Relaxed structures: YInSe3

In YInSe3, one Se atom in 21 (next to 1 In) was replaced by S, As or I. All runs used one cell of 35 atoms, in which the atoms and the lattice relaxed.

S substituting for Se (next to 1 In) in YInSe3 (R3m), 1 in 21, relaxed in r2SCAN+D3(BJ):
{"group": "R3", "cell": {"a": 10.932, "c": 28.89}, "sites": [["In", "3a", 0, 0, 0.948], ["In", "9b", 0.0474, 0.8097, 0.6211], ["In", "9b", 0.1432, 0.4291, 0.9542], ["S", "3a", 0, 0, 0.8638], ["Se", "3a", 0, 0, 0.4262], ["Se", "3a", 0, 0, 0.6602], ["Se", "9b", 0.0453, 0.8067, 0.0931], ["Se", "9b", 0.0479, 0.8097, 0.3266], ["Se", "9b", 0.0488, 0.8101, 0.5335], ["Se", "9b", 0.1418, 0.4281, 0.426], ["Se", "9b", 0.1433, 0.4283, 0.8666], ["Se", "9b", 0.1466, 0.4337, 0.6575], ["Y", "3a", 0, 0, 0.1413], ["Y", "9b", 0.0465, 0.8119, 0.8092], ["Y", "9b", 0.1435, 0.4279, 0.1418]]}

S substituting for Se (next to 1 In) in YInSe3 (R3m), 1 in 21, relaxed in rVV10:
{"group": "R3", "cell": {"a": 11.091, "c": 28.89}, "sites": [["In", "3a", 0, 0, 0.3774], ["In", "9b", 0.0473, 0.8097, 0.0507], ["In", "9b", 0.1433, 0.4293, 0.3838], ["S", "3a", 0, 0, 0.2912], ["Se", "3a", 0, 0, 0.0914], ["Se", "3a", 0, 0, 0.8532], ["Se", "9b", 0.045, 0.8063, 0.5201], ["Se", "9b", 0.0479, 0.8097, 0.7577], ["Se", "9b", 0.0489, 0.8103, 0.961], ["Se", "9b", 0.1416, 0.4281, 0.853], ["Se", "9b", 0.1435, 0.4284, 0.2941], ["Se", "9b", 0.1467, 0.4338, 0.0885], ["Y", "3a", 0, 0, 0.5689], ["Y", "9b", 0.0463, 0.8123, 0.2371], ["Y", "9b", 0.1436, 0.4277, 0.5695]]}

As substituting for Se (next to 1 In) in YInSe3 (R3m), 1 in 21, relaxed in r2SCAN+D3(BJ):
{"group": "R3", "cell": {"a": 10.918, "c": 29.166}, "sites": [["As", "3a", 0, 0, 0.8643], ["In", "3a", 0, 0, 0.9501], ["In", "9b", 0.0503, 0.8102, 0.6205], ["In", "9b", 0.141, 0.4264, 0.954], ["Se", "3a", 0, 0, 0.4266], ["Se", "3a", 0, 0, 0.6583], ["Se", "9b", 0.0474, 0.8092, 0.3251], ["Se", "9b", 0.0481, 0.8093, 0.5333], ["Se", "9b", 0.0484, 0.8111, 0.0932], ["Se", "9b", 0.1412, 0.4267, 0.4259], ["Se", "9b", 0.1426, 0.4272, 0.8667], ["Se", "9b", 0.144, 0.4301, 0.6595], ["Y", "3a", 0, 0, 0.1429], ["Y", "9b", 0.0474, 0.8099, 0.8082], ["Y", "9b", 0.1429, 0.4287, 0.1423]]}

As substituting for Se (next to 1 In) in YInSe3 (R3m), 1 in 21, relaxed in rVV10:
{"group": "R3", "cell": {"a": 11.077, "c": 29.178}, "sites": [["As", "3a", 0, 0, 0.7082], ["In", "3a", 0, 0, 0.6207], ["In", "9b", 0.0479, 0.2403, 0.2831], ["In", "9b", 0.1435, 0.7169, 0.6165], ["Se", "3a", 0, 0, 0.1464], ["Se", "3a", 0, 0, 0.9105], ["Se", "9b", 0.0472, 0.2362, 0.5762], ["Se", "9b", 0.048, 0.2399, 0.8138], ["Se", "9b", 0.0487, 0.2394, 0.3724], ["Se", "9b", 0.1425, 0.7147, 0.7058], ["Se", "9b", 0.1426, 0.7142, 0.9104], ["Se", "9b", 0.1448, 0.7154, 0.1466], ["Y", "3a", 0, 0, 0.4294], ["Y", "9b", 0.0474, 0.2379, 0.0966], ["Y", "9b", 0.1428, 0.7142, 0.4309]]}

I substituting for Se (next to 1 In) in YInSe3 (R3m), 1 in 21, relaxed in r2SCAN+D3(BJ):
{"group": "R3", "cell": {"a": 10.998, "c": 29.466}, "sites": [["I", "3a", 0, 0, 0.3031], ["In", "3a", 0, 0, 0.4591], ["In", "9b", 0.047, 0.8076, 0.0444], ["In", "9b", 0.1397, 0.4239, 0.3807], ["Se", "3a", 0, 0, 0.0798], ["Se", "3a", 0, 0, 0.853], ["Se", "9b", 0.0431, 0.8047, 0.9572], ["Se", "9b", 0.0465, 0.8088, 0.7489], ["Se", "9b", 0.0479, 0.8191, 0.5212], ["Se", "9b", 0.1369, 0.4229, 0.2935], ["Se", "9b", 0.1391, 0.4188, 0.0824], ["Se", "9b", 0.147, 0.4299, 0.8541], ["Y", "3a", 0, 0, 0.5783], ["Y", "9b", 0.051, 0.8111, 0.2342], ["Y", "9b", 0.1404, 0.4322, 0.5684]]}

I substituting for Se (next to 1 In) in YInSe3 (R3m), 1 in 21, relaxed in rVV10:
{"group": "R3", "cell": {"a": 11.159, "c": 29.598}, "sites": [["I", "3a", 0, 0, 0.9814], ["In", "3a", 0, 0, 0.834], ["In", "9b", 0.0485, 0.2406, 0.5719], ["In", "9b", 0.1401, 0.7115, 0.9075], ["Se", "3a", 0, 0, 0.2034], ["Se", "3a", 0, 0, 0.434], ["Se", "9b", 0.0464, 0.2413, 0.6601], ["Se", "9b", 0.0506, 0.236, 0.0986], ["Se", "9b", 0.0556, 0.2597, 0.8656], ["Se", "9b", 0.1388, 0.7101, 0.9958], ["Se", "9b", 0.1421, 0.7123, 0.201], ["Se", "9b", 0.1487, 0.7143, 0.4325], ["Y", "3a", 0, 0, 0.711], ["Y", "9b", 0.0421, 0.2347, 0.3848], ["Y", "9b", 0.1443, 0.7177, 0.7182]]}
